Relaxed structures: Na3HF2

Films of Na3HF2 with (100) faces were cut to different thicknesses. Each has the bulk's composition, and bare surfaces. Indices refer to the conventional cell of the ordered crystal (C2/m). On the cubic axes of the simpler crystal in which H and F aren't told apart, (100) is of the type {110}. The in-plane lattice was held at the bulk's, and all atoms relaxed.

The (100) surface of Na3HF2 (C2/m), 5.0 Å film, relaxed in PBE (GPAW):
12
Lattice="4.7284 0 0 0 6.697 0 0 0 16.3496" pbc="T T F"
H 2.364 1.665 6.494
Na 0 1.665 6.6
Na 0 5.014 6.602
F 2.364 5.014 6.586
F 0 3.341 8.175
Na 2.364 3.373 8.175
F 0 6.686 8.175
Na 2.364 6.654 8.175
Na 0 5.014 9.748
Na 0 1.665 9.75
F 2.364 5.014 9.763
H 2.364 1.665 9.855

The (100) surface of Na3HF2 (C2/m), 10.0 Å film, relaxed in PBE (GPAW):
24
Lattice="4.7284 0 0 0 6.697 0 0 0 21.3743" pbc="T T F"
H 2.364 1.661 6.504
Na 0 1.66 6.623
Na 0 5.016 6.617
F 2.364 5.016 6.593
F 0 3.344 8.148
Na 2.364 3.364 8.116
Na 2.364 6.66 8.13
F 0 6.681 8.155
Na 0 1.679 9.856
H 2.364 1.673 9.855
Na 0 4.996 9.86
F 2.364 5.004 9.858
F 0 3.34 11.516
Na 2.364 3.348 11.515
H 0 6.671 11.519
Na 2.364 6.665 11.518
Na 0 1.684 13.245
F 2.364 1.663 13.219
F 2.364 5 13.226
Na 0 4.98 13.259
F 0 3.328 14.781
Na 2.364 3.328 14.757
Na 2.364 6.683 14.751
H 0 6.683 14.871

The (100) surface of Na3HF2 (C2/m), 15.1 Å film, relaxed in PBE (GPAW):
36
Lattice="4.7284 0 0 0 6.697 0 0 0 26.399" pbc="T T F"
H 2.364 1.663 6.492
Na 0 1.661 6.609
Na 0 5.016 6.603
F 2.364 5.016 6.58
F 0 3.345 8.133
Na 2.364 3.365 8.105
F 0 6.682 8.138
Na 2.364 6.66 8.12
Na 0 1.678 9.84
H 2.364 1.673 9.847
Na 0 4.997 9.846
F 2.364 5.005 9.85
F 0 3.34 11.522
Na 2.364 3.349 11.525
H 0 6.669 11.52
Na 2.364 6.661 11.538
Na 0 1.687 13.187
F 2.364 1.668 13.194
Na 0 4.974 13.212
F 2.364 4.993 13.205
Na 2.364 0 14.861
F 0 3.321 14.877
Na 2.364 3.311 14.874
H 0 6.688 14.879
F 2.364 1.656 16.549
Na 0 1.664 16.553
Na 0 4.982 16.559
H 2.364 4.987 16.552
Na 2.364 0.001 18.279
F 0 3.316 18.266
Na 2.364 3.296 18.293
F 0 6.676 18.261
Na 0 1.644 19.796
F 2.364 1.644 19.819
Na 0 4.999 19.79
H 2.364 4.998 19.907
